Relaxed structures: YB6

In YB6, every B atom was replaced by C or P. Each began in the structure of YB6, and the atoms and the lattice relaxed within its symmetry.

YB6 (Pm-3m), relaxed in SCAN (GPAW):
{"group": "Pm-3m", "cell": {"a": 4.08}, "sites": [["B", "6f", 0.1989, 0.5, 0.5], ["Y", "1a", 0, 0, 0]]}

YC6 (Pm-3m), unstable to distortion according to a learned potential, relaxed in PBEsol (VASP):
{"group": "Pm-3m", "cell": {"a": 3.963}, "sites": [["C", "6f", 0.1658, 0.5, 0.5], ["Y", "1a", 0, 0, 0]]}

YC6 (Pm-3m), unstable to distortion according to a learned potential, relaxed in LDA (Quantum ESPRESSO):
{"group": "Pm-3m", "cell": {"a": 3.919}, "sites": [["C", "6f", 0.1668, 0.5, 0.5], ["Y", "1a", 0, 0, 0]]}

YC6 (Pm-3m), unstable to distortion according to a learned potential, relaxed in SCAN (GPAW):
{"group": "Pm-3m", "cell": {"a": 4.066}, "sites": [["C", "6f", 0.1594, 0.5, 0.5], ["Y", "1a", 0, 0, 0]]}

YP6 (Pm-3m), unstable to distortion according to a learned potential, relaxed in PBEsol (VASP):
{"group": "Pm-3m", "cell": {"a": 5.572}, "sites": [["P", "6f", 0.1847, 0.5, 0.5], ["Y", "1a", 0, 0, 0]]}

YP6 (Pm-3m), unstable to distortion according to a learned potential, relaxed in LDA (Quantum ESPRESSO):
{"group": "Pm-3m", "cell": {"a": 5.54}, "sites": [["P", "6f", 0.1846, 0.5, 0.5], ["Y", "1a", 0, 0, 0]]}

YP6 (Pm-3m), unstable to distortion according to a learned potential, relaxed in SCAN (GPAW):
{"group": "Pm-3m", "cell": {"a": 5.641}, "sites": [["P", "6f", 0.1804, 0.5, 0.5], ["Y", "1a", 0, 0, 0]]}

YC6 (Pm-3m), held on the lattice of YB6, relaxed in r2SCAN (VASP):
{"group": "Pm-3m", "cell": {"a": 4.09}, "sites": [["C", "6f", 0.1596, 0.5, 0.5], ["Y", "1a", 0, 0, 0]]}

YC6 (Pm-3m), held on the lattice of YB6, relaxed in PBEsol (VASP):
{"group": "Pm-3m", "cell": {"a": 4.077}, "sites": [["C", "6f", 0.1619, 0.5, 0.5], ["Y", "1a", 0, 0, 0]]}

YC6 (Pm-3m), held on the lattice of YB6, relaxed in LDA (Quantum ESPRESSO):
{"group": "Pm-3m", "cell": {"a": 4.045}, "sites": [["C", "6f", 0.1622, 0.5, 0.5], ["Y", "1a", 0, 0, 0]]}

YC6 (Pm-3m), held on the lattice of YB6, relaxed in SCAN (GPAW):
{"group": "Pm-3m", "cell": {"a": 4.08}, "sites": [["C", "6f", 0.1589, 0.5, 0.5], ["Y", "1a", 0, 0, 0]]}
